Relaxed structures: CaPb4S5

Films of CaPb4S5 were cut with (001), (010) or (100) faces. Each has the bulk's composition, and bare surfaces. Indices refer to the conventional cell of the ordered crystal (Immm). On the cubic axes of the simpler crystal in which Ca and Pb aren't told apart, (001) is of the type {110}, (010) is of the type {100} and (100) is of the type {110}. The in-plane lattice was held at the bulk's, and all atoms relaxed.

CaPb4S5 (Immm), relaxed in SG4 (VASP):
{"group": "Immm", "cell": {"a": 4.124, "b": 5.851, "c": 20.736}, "sites": [["Ca", "2a", 0, 0, 0], ["Pb", "4i", 0, 0, 0.1985], ["Pb", "4i", 0, 0, 0.4008], ["S", "2d", 0, 0.5, 0], ["S", "4j", 0, 0.5, 0.2015], ["S", "4j", 0, 0.5, 0.4061]]}

CaPb4S5 (Immm), relaxed in LDA (SIESTA):
{"group": "Immm", "cell": {"a": 4.112, "b": 5.834, "c": 20.664}, "sites": [["Ca", "2a", 0, 0, 0], ["Pb", "4i", 0, 0, 0.198], ["Pb", "4i", 0, 0, 0.4008], ["S", "2d", 0, 0.5, 0], ["S", "4j", 0, 0.5, 0.2016], ["S", "4j", 0, 0.5, 0.4071]]}

The (001) surface of CaPb4S5 (Immm), 10.4 Å film, relaxed in r2SCAN (VASP):
10
Lattice="5.9285 0 0 0 4.1814 0 0 0 21.3688" pbc="T T F"
S 0 2.091 6.548
Pb 2.964 2.091 6.661
Pb 0 0 8.483
S 2.964 0 8.605
S 0 2.091 10.684
Ca 2.964 2.091 10.684
S 2.964 0 12.763
Pb 0 0 12.886
Pb 2.964 2.091 14.708
S 0 2.091 14.82

The (001) surface of CaPb4S5 (Immm), 10.4 Å film, relaxed in PBEsol (VASP):
10
Lattice="5.8614 0 0 0 4.1327 0 0 0 21.3688" pbc="T T F"
S 0 2.066 6.581
Pb 2.931 2.066 6.712
Pb 0 0 8.514
S 2.931 0 8.649
S 0 2.066 10.684
Ca 2.931 2.066 10.684
S 2.931 0 12.72
Pb 0 0 12.854
Pb 2.931 2.066 14.657
S 0 2.066 14.788

The (001) surface of CaPb4S5 (Immm), 10.4 Å film, relaxed in SG4 (VASP):
10
Lattice="5.8507 0 0 0 4.1245 0 0 0 21.3688" pbc="T T F"
S 0 2.062 6.581
Pb 2.925 2.062 6.717
Pb 0 0 8.517
S 2.925 0 8.65
S 0 2.062 10.684
Ca 2.925 2.062 10.684
S 2.925 0 12.719
Pb 0 0 12.852
Pb 2.925 2.062 14.652
S 0 2.062 14.788

The (001) surface of CaPb4S5 (Immm), 10.4 Å film, relaxed in LDA (SIESTA):
10
Lattice="5.8347 0 0 0 4.1112 0 0 0 21.3688" pbc="T T F"
S 0 2.056 6.589
Pb 2.917 2.056 6.724
Pb 0 0 8.541
S 2.917 0 8.697
S 0 2.056 10.684
Ca 2.917 2.056 10.684
S 2.917 0 12.672
Pb 0 0 12.828
Pb 2.917 2.056 14.645
S 0 2.056 14.78

The (010) surface of CaPb4S5 (Immm), 8.8 Å film, relaxed in r2SCAN (VASP):
30
Lattice="4.1814 0 0 0 21.0244 0 0 0 18.8614" pbc="T T F"
S 0 4.249 6.541
Pb 2.091 6.356 6.546
S 0 8.542 6.498
S 0 12.482 6.498
Pb 2.091 14.668 6.546
S 0 16.775 6.541
S 0 0 6.641
Pb 2.091 2.102 6.592
Ca 2.091 10.512 6.625
Pb 2.091 18.923 6.592
Ca 0 0 9.431
S 2.091 1.992 9.431
Pb 0 4.213 9.431
S 2.091 6.306 9.431
Pb 0 8.465 9.431
S 2.091 10.512 9.431
Pb 0 12.559 9.431
S 2.091 14.719 9.431
Pb 0 16.812 9.431
S 2.091 19.032 9.431
S 0 0 12.22
Ca 2.091 10.512 12.236
Pb 2.091 2.102 12.27
S 0 4.249 12.321
Pb 2.091 6.356 12.316
Pb 2.091 14.668 12.316
S 0 16.775 12.321
Pb 2.091 18.923 12.27
S 0 8.542 12.363
S 0 12.482 12.363

The (010) surface of CaPb4S5 (Immm), 8.8 Å film, relaxed in PBEsol (VASP):
30
Lattice="4.1327 0 0 0 20.7642 0 0 0 18.8614" pbc="T T F"
S 0 8.434 6.523
S 0 12.33 6.523
Pb 2.066 2.078 6.619
S 0 4.193 6.562
Pb 2.066 6.28 6.576
Pb 2.066 14.484 6.576
S 0 16.571 6.562
Pb 2.066 18.687 6.619
S 0 0 6.658
Ca 2.066 10.382 6.66
Ca 0 0 9.431
S 2.066 1.968 9.431
Pb 0 4.153 9.431
S 2.066 6.23 9.431
Pb 0 8.355 9.431
S 2.066 10.382 9.431
Pb 0 12.41 9.431
S 2.066 14.535 9.431
Pb 0 16.612 9.431
S 2.066 18.796 9.431
S 0 0 12.204
Pb 2.066 2.078 12.243
Ca 2.066 10.382 12.202
Pb 2.066 18.687 12.243
S 0 4.193 12.3
Pb 2.066 6.28 12.285
S 0 8.434 12.339
S 0 12.33 12.339
Pb 2.066 14.484 12.285
S 0 16.571 12.3

The (010) surface of CaPb4S5 (Immm), 8.8 Å film, relaxed in SG4 (VASP):
30
Lattice="4.1245 0 0 0 20.7357 0 0 0 18.8614" pbc="T T F"
S 0 8.42 6.525
S 0 12.315 6.525
Pb 2.062 2.076 6.627
S 0 4.186 6.564
Pb 2.062 6.271 6.586
Pb 2.062 14.465 6.586
S 0 16.549 6.564
Pb 2.062 18.66 6.627
S 0 0 6.661
Ca 2.062 10.368 6.667
Ca 0 0 9.431
S 2.062 1.967 9.431
Pb 0 4.145 9.431
S 2.062 6.22 9.431
Pb 0 8.342 9.431
S 2.062 10.368 9.431
Pb 0 12.394 9.431
S 2.062 14.515 9.431
Pb 0 16.59 9.431
S 2.062 18.768 9.431
S 0 0 12.2
Pb 2.062 2.076 12.234
Ca 2.062 10.368 12.195
Pb 2.062 18.66 12.234
S 0 4.186 12.297
Pb 2.062 6.271 12.275
S 0 8.42 12.337
S 0 12.315 12.337
Pb 2.062 14.465 12.275
S 0 16.549 12.297

The (010) surface of CaPb4S5 (Immm), 8.8 Å film, relaxed in LDA (SIESTA):
30
Lattice="4.1112 0 0 0 20.6652 0 0 0 18.8614" pbc="T T F"
S 0 8.412 6.533
S 0 12.254 6.533
Pb 2.056 2.072 6.607
S 0 4.178 6.567
Pb 2.056 6.265 6.565
Pb 2.056 14.401 6.565
S 0 16.487 6.567
Pb 2.056 18.594 6.607
S 0 0 6.679
Ca 2.056 10.333 6.686
Ca 0 0 9.431
S 2.056 1.942 9.431
Pb 0 4.119 9.431
S 2.056 6.197 9.431
Pb 0 8.306 9.431
S 2.056 10.333 9.431
Pb 0 12.359 9.431
S 2.056 14.468 9.431
Pb 0 16.546 9.431
S 2.056 18.723 9.431
S 0 0 12.182
Ca 2.056 10.333 12.175
Pb 2.056 2.072 12.254
S 0 4.178 12.294
Pb 2.056 6.265 12.296
S 0 8.412 12.328
S 0 12.254 12.328
Pb 2.056 14.401 12.296
S 0 16.487 12.294
Pb 2.056 18.594 12.254

The (100) surface of CaPb4S5 (Immm), 8.3 Å film, relaxed in r2SCAN (VASP):
40
Lattice="5.9285 0 0 0 21.0244 0 0 0 19.1995" pbc="T T F"
Pb 2.964 2.014 6.47
Pb 2.964 6.314 6.47
S 0 10.512 6.458
Pb 2.964 14.71 6.47
Pb 2.964 19.01 6.47
S 0 6.328 6.552
Ca 2.964 10.512 6.562
S 0 14.696 6.552
S 0 2.088 6.744
S 0 18.937 6.744
S 2.964 4.18 8.127
S 2.964 16.844 8.127
S 2.964 0 8.35
Pb 0 8.407 8.311
S 2.964 8.454 8.286
Pb 0 12.618 8.311
S 2.964 12.57 8.286
Pb 0 4.208 8.373
Pb 0 16.816 8.373
Ca 0 0 8.537
Ca 2.964 10.512 10.662
Pb 2.964 6.304 10.827
S 0 10.512 10.85
Pb 2.964 14.72 10.827
S 0 2.058 10.914
Pb 2.964 2.106 10.889
Pb 2.964 18.919 10.889
S 0 18.967 10.914
S 0 6.332 11.073
S 0 14.692 11.073
S 2.964 8.424 12.455
S 2.964 12.6 12.455
Ca 0 0 12.638
S 2.964 4.184 12.647
S 2.964 16.84 12.647
S 2.964 0 12.742
Pb 0 4.198 12.729
Pb 0 8.498 12.729
Pb 0 12.526 12.729
Pb 0 16.826 12.729

The (100) surface of CaPb4S5 (Immm), 8.3 Å film, relaxed in PBEsol (VASP):
40
Lattice="5.8614 0 0 0 20.7642 0 0 0 19.1995" pbc="T T F"
Pb 2.931 1.992 6.543
Pb 2.931 6.23 6.542
S 0 10.382 6.501
Pb 2.931 14.534 6.542
Pb 2.931 18.772 6.543
S 0 6.245 6.586
Ca 2.931 10.382 6.613
S 0 14.52 6.586
S 0 2.052 6.763
S 0 18.712 6.763
S 2.931 4.125 8.227
S 2.931 16.639 8.227
S 2.931 8.354 8.338
S 2.931 12.41 8.338
S 2.931 0 8.423
Pb 0 4.157 8.411
Pb 0 8.306 8.358
Pb 0 12.459 8.358
Pb 0 16.607 8.411
Ca 0 0 8.554
Ca 2.931 10.382 10.646
Pb 2.931 2.076 10.841
Pb 2.931 6.225 10.788
S 0 10.382 10.777
Pb 2.931 14.539 10.788
Pb 2.931 18.688 10.841
S 0 2.028 10.862
S 0 18.736 10.862
S 0 6.257 10.973
S 0 14.507 10.973
S 2.931 8.33 12.436
S 2.931 12.434 12.436
Ca 0 0 12.586
S 2.931 4.137 12.613
S 2.931 16.627 12.613
S 2.931 0 12.699
Pb 0 4.152 12.658
Pb 0 8.39 12.657
Pb 0 12.374 12.657
Pb 0 16.613 12.658

The (100) surface of CaPb4S5 (Immm), 8.3 Å film, relaxed in SG4 (VASP):
40
Lattice="5.8507 0 0 0 20.7357 0 0 0 19.1995" pbc="T T F"
Pb 2.925 1.992 6.544
Pb 2.925 6.225 6.55
S 0 10.368 6.509
Pb 2.925 14.511 6.55
Pb 2.925 18.744 6.544
S 0 6.24 6.589
Ca 2.925 10.368 6.624
S 0 14.495 6.589
S 0 2.055 6.763
S 0 18.681 6.763
S 2.925 4.119 8.229
S 2.925 16.617 8.229
S 2.925 8.34 8.347
S 2.925 12.395 8.347
S 2.925 0 8.421
Pb 0 4.155 8.417
Pb 0 8.293 8.37
Pb 0 12.442 8.37
Pb 0 16.58 8.417
Ca 0 0 8.55
Ca 2.925 10.368 10.649
Pb 2.925 2.075 10.829
Pb 2.925 6.213 10.783
S 0 10.368 10.778
Pb 2.925 14.523 10.783
Pb 2.925 18.661 10.829
S 0 2.027 10.852
S 0 18.708 10.852
S 0 6.249 10.971
S 0 14.487 10.971
S 2.925 8.313 12.437
S 2.925 12.423 12.437
Ca 0 0 12.575
Pb 0 4.143 12.65
S 2.925 4.128 12.61
Pb 0 16.593 12.65
S 2.925 16.608 12.61
S 2.925 0 12.69
Pb 0 8.376 12.655
Pb 0 12.359 12.655

The (100) surface of CaPb4S5 (Immm), 8.3 Å film, relaxed in LDA (SIESTA):
40
Lattice="5.8347 0 0 0 20.6652 0 0 0 19.1995" pbc="T T F"
S 0 10.333 6.541
Pb 2.917 1.988 6.55
S 0 6.216 6.61
Pb 2.917 6.218 6.561
S 0 14.45 6.61
Pb 2.917 14.447 6.561
Pb 2.917 18.677 6.55
Ca 2.917 10.333 6.658
S 0 2.021 6.777
S 0 18.645 6.777
S 2.917 4.113 8.277
S 2.917 16.552 8.277
Pb 0 8.268 8.416
S 2.917 8.338 8.39
S 2.917 12.327 8.39
Pb 0 12.397 8.416
S 2.917 0 8.452
Pb 0 4.132 8.451
Pb 0 16.533 8.451
Ca 0 0 8.562
Ca 2.917 10.333 10.638
Pb 2.917 6.201 10.748
S 0 10.333 10.748
Pb 2.917 14.465 10.748
S 0 1.994 10.809
Pb 2.917 2.064 10.784
Pb 2.917 18.601 10.784
S 0 18.671 10.809
S 0 6.22 10.922
S 0 14.446 10.922
S 2.917 8.312 12.422
S 2.917 12.353 12.422
Ca 0 0 12.542
Pb 0 4.115 12.638
S 2.917 4.117 12.589
Pb 0 8.345 12.649
Pb 0 12.321 12.649
S 2.917 16.548 12.589
Pb 0 16.551 12.638
S 2.917 0 12.658
